Relaxed structures: HfTi3Si4

In HfTi3Si4, one Hf atom in 4 was replaced by Sc, Ta or W. All runs used one cell of 32 atoms, in which the atoms and the lattice relaxed.

Sc substituting for Hf in HfTi3Si4 (Pm), 1 in 4, relaxed in PBEsol:
32
Lattice="-4.9738 0 -6.5803 5.1027 0 -6.5855 -5.0382 -7.2922 0.0026" pbc="T T T"
Ti -4.27 -5.467 -11.991
Ti -1.773 -3.645 -11.031
Si -4.187 -3.644 -10.187
Si 0.86 0 -10.187
Si -5.675 -5.471 -9.661
Si -0.637 -1.822 -9.663
Ti -3.078 -5.462 -8.714
Ti -3.068 -1.825 -8.717
Ti 1.96 -1.83 -8.717
Hf -5.618 -3.65 -7.743
Hf -0.58 -3.642 -7.746
Hf -0.58 0 -7.742
Si -3.176 -3.647 -6.838
Si 1.862 -3.645 -6.84
Si -3.181 0 -6.842
Si 1.865 0 -6.847
Si -6.791 -5.47 -6.22
Si -1.747 -5.475 -6.232
Si -1.753 -1.822 -6.223
Si 3.291 -1.818 -6.234
Ti -4.341 -5.469 -5.419
Ti -4.334 -1.825 -5.408
Ti 0.697 -1.823 -5.422
Ti -1.83 0 -4.454
Ti -1.837 -3.647 -4.448
Ti 3.201 0 -4.448
Si -4.251 -3.648 -3.604
Si 0.79 0 -3.602
Si -5.738 -5.471 -3.071
Si -0.7 -1.821 -3.073
Ti -3.132 -5.467 -2.134
Sc -0.643 0 -1.164

Ta substituting for Hf in HfTi3Si4 (Pm), 1 in 4, relaxed in PBEsol:
32
Lattice="-4.9679 0 -6.5352 5.0727 0 -6.5223 -5.0203 -7.3017 -0.0065" pbc="T T T"
Ti -4.288 -5.478 -11.924
Ti -1.774 -3.655 -10.94
Si -4.184 -3.645 -10.113
Si 0.828 0 -10.11
Si -5.671 -5.473 -9.589
Si -0.651 -1.829 -9.582
Ti -3.075 -5.48 -8.652
Ti -3.083 -1.825 -8.643
Ti 1.946 -1.821 -8.645
Hf -5.607 -3.652 -7.682
Hf -0.586 -3.65 -7.675
Hf -0.593 0 -7.682
Si -3.17 -3.657 -6.791
Si 1.85 -3.645 -6.784
Si -3.21 0 -6.809
Si 1.858 0 -6.799
Si -6.786 -5.483 -6.179
Si -1.751 -5.488 -6.186
Si -1.766 -1.819 -6.172
Si 3.27 -1.813 -6.18
Ti -4.33 -5.49 -5.383
Ti -4.341 -1.824 -5.396
Ti 0.691 -1.812 -5.377
Ti -1.826 -3.647 -4.412
Ti -1.839 0 -4.401
Ti 3.192 0 -4.407
Si -4.237 -3.657 -3.584
Si 0.78 0 -3.562
Si -5.725 -5.492 -3.038
Si -0.705 -1.81 -3.032
Ti -3.135 -5.477 -2.115
Ta -0.649 0 -1.152

W substituting for Hf in HfTi3Si4 (Pm), 1 in 4, relaxed in PBEsol:
32
Lattice="-4.963 0 -6.5172 5.0544 0 -6.4944 -5.0087 -7.2983 -0.0114" pbc="T T T"
Ti -4.293 -5.475 -11.886
Ti -1.778 -3.656 -10.905
Si -4.185 -3.635 -10.082
Si 0.811 0 -10.073
Si -5.666 -5.466 -9.561
Si -0.657 -1.832 -9.549
Ti -3.079 -5.475 -8.628
Ti -3.083 -1.828 -8.613
Ti 1.93 -1.823 -8.616
Hf -5.596 -3.651 -7.657
Hf -0.604 0 -7.658
Hf -0.587 -3.647 -7.646
Si -3.165 -3.66 -6.767
Si 1.844 -3.638 -6.755
Si -3.246 0 -6.804
Si 1.856 0 -6.785
Si -6.782 -5.486 -6.164
Si -1.745 -5.497 -6.182
Si -1.774 -1.812 -6.153
Si 3.264 -1.801 -6.171
Ti -4.319 -5.5 -5.366
Ti -4.339 -1.824 -5.38
Ti 0.69 -1.798 -5.355
Ti -1.824 -3.642 -4.399
Ti -1.848 0 -4.379
Ti 3.187 0 -4.392
Si -4.231 -3.663 -3.577
Si 0.778 0 -3.536
Si -5.715 -5.502 -3.016
Si -0.706 -1.796 -3.004
Ti -3.129 -5.47 -2.108
W -0.653 0 -1.155
